Monoclinic NiVP2O8 from first principles

The starting structure is Materials Project mp-1101213.

Method
VASP relaxed the atoms and the lattice in PBE+U, with PBE PAW potentials (O, P, V_pv, Ni_pv), a 520 eV cutoff, Gaussian smearing of 0.05 eV, U = 3.25 eV on V d, U = 6.2 eV on Ni d and 5×4×2 k-points along the computed cell's own vectors. r2SCAN was run once at that geometry, with no U, from the same starting spins. The spins are collinear and spin–orbit coupling is left out, so no moment has an orbital part. An atom's moment is the part within a sphere round it, so the atoms' moments needn't add up to the cell's. In a test, such moments on V to Ni lay typically 0.2 to 0.4 μB from measured ordered moments. In a test, a search of spin orders like the one below ended with antiparallel spins for three in four known antiferromagnets, and with parallel ones for seven in eight ferromagnets.

Computing times, on virtual CPUs of a shared Intel Xeon server
Method | k-points | Work | Runs | Total CPU time
PBE+U (VASP) | 5×4×2 | 1 cell of 24 atoms, relaxed | 12 | 16 h
r2SCAN (VASP) | 5×4×2 | 1 cell of 24 atoms, fixed geometry | 1 | 59 min
A total includes any relaxation, mostly from another method's geometry, and further runs for band edges, spin states, other properties or references, whose cells and meshes can differ.

The PBE+U formation energy is against the pure elements, each relaxed by the same method but with no U on V or Ni. It includes the fitted corrections of Wang et al. (2021) that the Materials Project uses: −0.687 eV for each O, −1.700 eV for each V and −2.541 eV for each Ni. In a test on known compounds, such values lay typically 0.05 eV per atom from measured enthalpies, and over 0.18 in one case of ten. It doesn't show whether the crystal is stable against other compounds.

Structure
The crystal is monoclinic, P21/m (No. 11), with a = 4.849 Å, b = 5.874 Å, c = 9.841 Å, β = 91.4°. These and the sites are of the conventional cell, and the computed one has 24 atoms.

Element | Site | Position | Spin moment in PBE+U (μB) | Spin moment in r2SCAN (μB)
O | 2e | 0.3445, 3/4, 0.0622 | 0.05 | 0.06
O | 2e | 0.2765, 1/4, 0.1051 | 0.02 | 0.04
O | 2e | 0.1961, 1/4, 0.6362 | 0.03 | 0.04
O | 2e | 0.1537, 3/4, 0.5560 | 0.02 | 0.03
O | 4f | 0.7353, 0.0414, 0.1629 | 0.02 | 0.03
O | 4f | 0.2687, 0.5481, 0.3304 | 0.03 | 0.04
P | 2e | 0.5852, 1/4, 0.0950 | 0.00 | 0.00
P | 2e | 0.1156, 3/4, 0.4048 | 0.00 | 0.00
V | 2e | 0.4699, 1/4, 0.7730 | −1.04 | −1.02
Ni | 2e | 0.0505, 1/4, 0.2689 | 1.82 | 1.73

Results
Net spin moment of the 24-atom cell: PBE+U gives 2.00 μB, r2SCAN gives 1.99 μB
Formation energy: PBE+U gives −2.413 eV/atom
Volume: PBE+U gives 11.68 Å³ per atom

In PBE+U the state given has antiparallel spins that don't cancel, and a gap at the computed k-points. Its spins started with sizes of 3 μB on V and 3 μB on Ni. The crystal was first relaxed from a start with parallel spins, and two other patterns of signs were then tried at that geometry. The lower lay 2 meV per atom of Ni or V below the first state, so it was relaxed in its turn and is the one given. The first had parallel spins, with a net moment of 6.00 μB for this cell. So small a difference leaves the true order open. The relaxation kept the symmetry of the atoms and their starting spins. Any distortions of under 0.02 Å were then averaged out.